Relaxed structures: Ga2Se2Te

In Ga2Se2Te, every Ga atom was replaced by Al or Sb. Each began in the structure of Ga2Se2Te, and the atoms and the lattice relaxed within its symmetry.

Ga2Se2Te (R-3m), unstable to distortion according to a learned potential, relaxed in PBE+D3(BJ) (VASP):
{"group": "R-3m", "cell": {"a": 3.781, "c": 28.014}, "sites": [["Ga", "6c", 0, 0, 0.4048], ["Se", "6c", 0, 0, 0.2176], ["Te", "3a", 0, 0, 0]]}

Ga2Se2Te (R-3m), unstable to distortion according to a learned potential, relaxed in vdW-DF (SIESTA):
{"group": "R-3m", "cell": {"a": 3.944, "c": 30.33}, "sites": [["Ga", "6c", 0, 0, 0.4036], ["Se", "6c", 0, 0, 0.2215], ["Te", "3a", 0, 0, 0]]}

Al2Se2Te (R-3m), relaxed in vdW-DF (SIESTA):
{"group": "R-3m", "cell": {"a": 3.879, "c": 29.978}, "sites": [["Al", "6c", 0, 0, 0.401], ["Se", "6c", 0, 0, 0.2253], ["Te", "3a", 0, 0, 0]]}

Sb2Se2Te (R-3m), relaxed in vdW-DF (SIESTA):
{"group": "R-3m", "cell": {"a": 4.294, "c": 30.726}, "sites": [["Sb", "6c", 0, 0, 0.4027], ["Se", "6c", 0, 0, 0.214], ["Te", "3a", 0, 0, 0]]}

Al2Se2Te (R-3m), held on the lattice of Ga2Se2Te, relaxed in PBE+D3(BJ) (VASP):
{"group": "R-3m", "cell": {"a": 3.781, "c": 28.014}, "sites": [["Al", "6c", 0, 0, 0.4028], ["Se", "6c", 0, 0, 0.2214], ["Te", "3a", 0, 0, 0]]}

Al2Se2Te (R-3m), held on the lattice of Ga2Se2Te, relaxed in vdW-DF (SIESTA):
{"group": "R-3m", "cell": {"a": 3.944, "c": 30.343}, "sites": [["Al", "6c", 0, 0, 0.4], ["Se", "6c", 0, 0, 0.2273], ["Te", "3a", 0, 0, 0]]}
